Ba6Sr6Pb4SO3 (Fmm2)

Ba6Sr6Pb4SO3 was modelled from Ba3Sr3Pb2O2 (P-4m2; itself made from Ba3PbO by substitution) by replacing 25% of the O by S in an ordered pattern.

How was it computed?
Structure relaxed by PBE in the program VASP. Relaxed separately: the machine-learned potential SevenNet-0.

Computing times, on virtual CPUs of a shared server
Method | k-points | One run
PBE (VASP) | 4×4×4 | 4.3 min on 16 CPUs
SevenNet-0 | n/a | under 1 s on 1 CPU
One run is the wall time to compute the 20-atom cell from scratch, at fixed geometry with those k-points, plus any analysis of its bands, orbitals and charges, which differs between methods.

A machine-learned potential finds that this structure, once disturbed, distorts and gains at least 8 meV per atom. The density of states is a broadened average over interpolated bands, and can be 20% or more from the value at the Fermi level itself. The formation energy's elemental references include the S8 molecule.

Where are the atoms?
data_Ba6Sr6Pb4SO3
_symmetry_space_group_name_H-M 'Fmm2'
_symmetry_Int_Tables_number 42
_cell_length_a 10.968
_cell_length_b 11.155
_cell_length_c 21.983
_cell_angle_alpha 90
_cell_angle_beta 90
_cell_angle_gamma 90
loop_
_atom_site_label
_atom_site_fract_x
_atom_site_fract_y
_atom_site_fract_z
S1 0 0 0.8703
O1 0 0 0.3655
O2 0 0 0.6279
O3 0 0 0.133
Sr1 0.2363 0 0.3697
Sr2 0 0.2484 0.129
Sr3 0 0 0.7407
Sr4 0 0 0.2469
Ba1 0 0.2356 0.3748
Ba2 0 0 0.0081
Ba3 0 0 0.5056
Ba4 0.2492 0 0.1271
Pb1 0.25 0.25 0.0022
Pb2 0.25 0.25 0.2483

What does the calculation predict?
Formation energy (eV/atom): PBE gives −1.294, SevenNet-0 gives −1.346
Volume per atom (Å³): PBE gives 33.62, SevenNet-0 gives 33.10
Density of states within 0.4 eV of E_F (states/eV per atom): PBE gives 0.14

It has no band gap in PBE, and the states at the Fermi level are mainly Ba d, Pb p and Sr d.

What is known of its stability?
At 0 K, SevenNet-0 finds a vibration that is very soft or unstable.